Relaxed structures: MgO

In MgO, every Mg atom was replaced by Ca or Sr. Each began in the structure of MgO, and the atoms and the lattice relaxed within its symmetry.

SrO (Fm-3m), relaxed in PBE+D3 (GPAW):
{"group": "Fm-3m", "cell": {"a": 5.162}, "sites": [["O", "4b", 0, 0, 0.5], ["Sr", "4a", 0, 0, 0]]}
